Relaxed structures: Zr3W3N4

Films of Zr3W3N4 with (100) faces were cut to different thicknesses. Each has the bulk's composition, and bare surfaces. Indices refer to the conventional cell of the ordered crystal (C2). The in-plane lattice was held at the bulk's, and all atoms relaxed.

Zr3W3N4 (C2), relaxed in PBEsol:
{"group": "C2", "cell": {"a": 9.1, "b": 5.282, "c": 6.03, "beta": 120.54}, "sites": [["N", "4c", 0.0788, 0.2463, 0.7582], ["N", "4c", 0.0991, 0.7459, 0.276], ["W", "2a", 0, 0.4273, 0], ["W", "4c", 0.1605, 0.0897, 0.4929], ["Zr", "2b", 0, 0.58, 0.5], ["Zr", "4c", 0.1656, 0.9145, 0.0034]]}

The (100) surface of Zr3W3N4 (C2), 3.9 Å film, relaxed in r2SCAN:
10
Lattice="5.3118 0 0 0 6.0738 0 0 0 15.5941" pbc="T T F"
Zr 2.347 4.506 6.458
W 2.943 1.595 6.869
N 1.24 2.601 7.045
N 4.051 5.657 6.998
Zr 0.397 0.709 7.797
W 5.002 3.745 7.797
N 1.24 4.89 8.549
N 4.051 1.834 8.596
W 2.943 5.896 8.725
Zr 2.347 2.985 9.136

The (100) surface of Zr3W3N4 (C2), 3.9 Å film, relaxed in PBEsol:
10
Lattice="5.2819 0 0 0 6.0296 0 0 0 15.5941" pbc="T T F"
Zr 2.317 4.466 6.474
W 2.945 1.583 6.867
N 1.233 2.581 7.032
N 4.026 5.611 6.992
Zr 0.402 0.703 7.797
W 4.964 3.718 7.797
N 4.026 1.826 8.602
N 1.233 4.855 8.562
W 2.945 5.853 8.727
Zr 2.317 2.97 9.12

The (100) surface of Zr3W3N4 (C2), 7.8 Å film, relaxed in r2SCAN:
20
Lattice="5.3118 0 0 0 6.0738 0 0 0 19.5124" pbc="T T F"
Zr 2.352 4.505 6.474
W 2.901 1.445 6.821
N 1.273 2.607 6.981
N 3.966 5.637 7.14
Zr 0.387 0.707 7.712
W 4.981 3.741 7.772
N 4.009 1.956 8.417
N 1.322 4.965 8.466
Zr 2.234 3.025 9.115
W 3.135 5.937 9.164
W 0.479 5.299 10.348
Zr 4.89 2.138 10.397
N 3.978 0.198 11.047
N 1.353 3.207 11.095
W 2.325 1.421 11.74
Zr 3.043 4.456 11.801
N 1.31 5.599 12.372
N 3.929 2.556 12.531
W 0.245 3.718 12.691
Zr 5.008 0.657 13.039

The (100) surface of Zr3W3N4 (C2), 7.8 Å film, relaxed in PBEsol:
20
Lattice="5.2819 0 0 0 6.0296 0 0 0 19.5124" pbc="T T F"
Zr 2.323 4.474 6.5
W 2.9 1.445 6.834
N 1.255 2.595 6.988
N 3.947 5.598 7.147
Zr 0.388 0.71 7.729
W 4.947 3.729 7.783
N 3.984 1.943 8.432
N 1.325 4.931 8.475
Zr 2.218 3.003 9.113
W 3.12 5.911 9.161
Zr 4.859 2.122 10.4
W 0.479 5.244 10.351
N 3.966 0.194 11.038
N 1.343 3.182 11.08
W 2.306 1.396 11.729
Zr 3.029 4.415 11.783
N 1.306 5.556 12.365
N 3.896 2.53 12.524
W 0.259 3.68 12.679
Zr 4.964 0.651 13.013

The (100) surface of Zr3W3N4 (C2), 11.8 Å film, relaxed in r2SCAN:
30
Lattice="5.3118 0 0 0 6.0738 0 0 0 23.4306" pbc="T T F"
Zr 2.341 4.488 6.459
W 2.89 1.434 6.802
N 1.254 2.602 6.976
N 3.968 5.616 7.1
Zr 0.385 0.692 7.702
W 4.973 3.72 7.807
N 3.994 1.912 8.415
N 1.316 4.96 8.464
Zr 2.216 3.015 9.09
W 3.13 5.953 9.081
Zr 4.882 2.176 10.405
W 0.501 5.27 10.389
N 3.976 0.21 10.944
N 1.329 3.249 11.116
W 2.276 1.417 11.715
Zr 3.091 4.454 11.715
N 1.329 5.659 12.315
N 3.976 2.624 12.487
Zr 4.882 0.659 13.026
W 0.501 3.638 13.042
W 3.13 2.955 14.35
Zr 2.216 5.894 14.34
N 3.994 0.922 15.015
N 1.316 3.948 14.967
W 4.973 5.188 15.624
Zr 0.385 2.142 15.729
N 3.968 3.292 16.33
N 1.254 0.232 16.455
W 2.89 1.401 16.629
Zr 2.341 4.42 16.971

The (100) surface of Zr3W3N4 (C2), 11.8 Å film, relaxed in PBEsol:
30
Lattice="5.2819 0 0 0 6.0296 0 0 0 23.4306" pbc="T T F"
Zr 2.31 4.469 6.496
W 2.888 1.448 6.828
N 1.236 2.598 6.993
N 3.946 5.588 7.119
Zr 0.384 0.705 7.729
W 4.936 3.719 7.825
N 3.97 1.913 8.442
N 1.314 4.935 8.483
Zr 2.202 3.003 9.103
W 3.113 5.926 9.091
Zr 4.856 2.163 10.416
W 0.499 5.225 10.4
N 3.958 0.213 10.95
N 1.324 3.227 11.119
W 2.276 1.407 11.715
Zr 3.076 4.422 11.715
N 1.324 5.616 12.311
N 3.958 2.601 12.48
Zr 4.856 0.65 13.015
W 0.499 3.618 13.031
W 3.113 2.918 14.34
Zr 2.202 5.841 14.328
N 1.314 3.908 14.947
N 3.97 0.901 14.988
W 4.936 5.124 15.606
Zr 0.384 2.109 15.702
N 3.946 3.255 16.311
N 1.236 0.216 16.437
W 2.888 1.366 16.603
Zr 2.31 4.374 16.934

The (100) surface of Zr3W3N4 (C2), 15.7 Å film, relaxed in r2SCAN:
40
Lattice="5.3118 0 0 0 6.0738 0 0 0 27.3489" pbc="T T F"
Zr 2.341 4.479 6.445
W 2.888 1.429 6.789
N 1.251 2.598 6.966
N 3.966 5.605 7.083
Zr 0.384 0.684 7.686
W 4.973 3.711 7.796
N 3.989 1.901 8.403
N 1.317 4.953 8.454
Zr 2.21 3.004 9.077
W 3.134 5.939 9.06
Zr 4.876 2.161 10.388
W 0.495 5.261 10.374
N 3.973 0.198 10.926
N 1.33 3.232 11.092
W 2.271 1.394 11.728
Zr 3.088 4.447 11.704
N 1.314 5.634 12.312
N 3.965 2.623 12.486
Zr 4.869 0.658 13.006
W 0.483 3.655 12.97
Zr 2.214 5.922 14.343
W 3.139 2.925 14.379
N 1.309 3.957 14.863
N 3.97 0.946 15.036
Zr 0.432 2.133 15.645
W 4.927 5.186 15.621
N 3.985 3.348 16.257
N 1.317 0.308 16.423
W 3.151 1.319 16.975
Zr 2.22 4.418 16.961
W 0.478 0.64 18.289
Zr 4.866 3.575 18.272
N 3.973 1.627 18.895
N 1.334 4.679 18.946
W 2.317 2.869 19.553
Zr 3.04 5.896 19.663
N 1.31 0.975 20.265
N 3.907 3.982 20.383
W 0.233 5.151 20.56
Zr 4.996 2.101 20.904

The (100) surface of Zr3W3N4 (C2), 15.7 Å film, relaxed in PBEsol:
40
Lattice="5.2819 0 0 0 6.0296 0 0 0 27.3489" pbc="T T F"
Zr 2.309 4.469 6.494
W 2.886 1.452 6.826
N 1.232 2.603 6.994
N 3.943 5.587 7.115
Zr 0.382 0.706 7.725
W 4.935 3.718 7.826
N 3.965 1.91 8.442
N 1.314 4.937 8.488
Zr 2.195 3.001 9.101
W 3.114 5.923 9.082
Zr 4.847 2.158 10.412
W 0.494 5.224 10.399
N 3.954 0.207 10.945
N 1.324 3.216 11.106
W 2.268 1.393 11.741
Zr 3.074 4.423 11.716
N 1.312 5.602 12.319
N 3.946 2.606 12.49
Zr 4.845 0.657 13.01
W 0.482 3.639 12.97
Zr 2.204 5.875 14.339
W 3.123 2.893 14.379
N 1.305 3.926 14.859
N 3.952 0.93 15.029
Zr 0.433 2.109 15.633
W 4.909 5.139 15.608
N 3.965 3.315 16.243
N 1.313 0.295 16.404
W 3.135 1.308 16.95
Zr 2.206 4.374 16.937
Zr 4.836 3.531 18.248
W 0.473 0.609 18.267
N 3.955 1.595 18.861
N 1.324 4.622 18.907
W 2.294 2.813 19.523
Zr 3.023 5.826 19.624
N 1.302 0.944 20.234
N 3.873 3.929 20.355
W 0.245 5.08 20.523
Zr 4.95 2.063 20.855
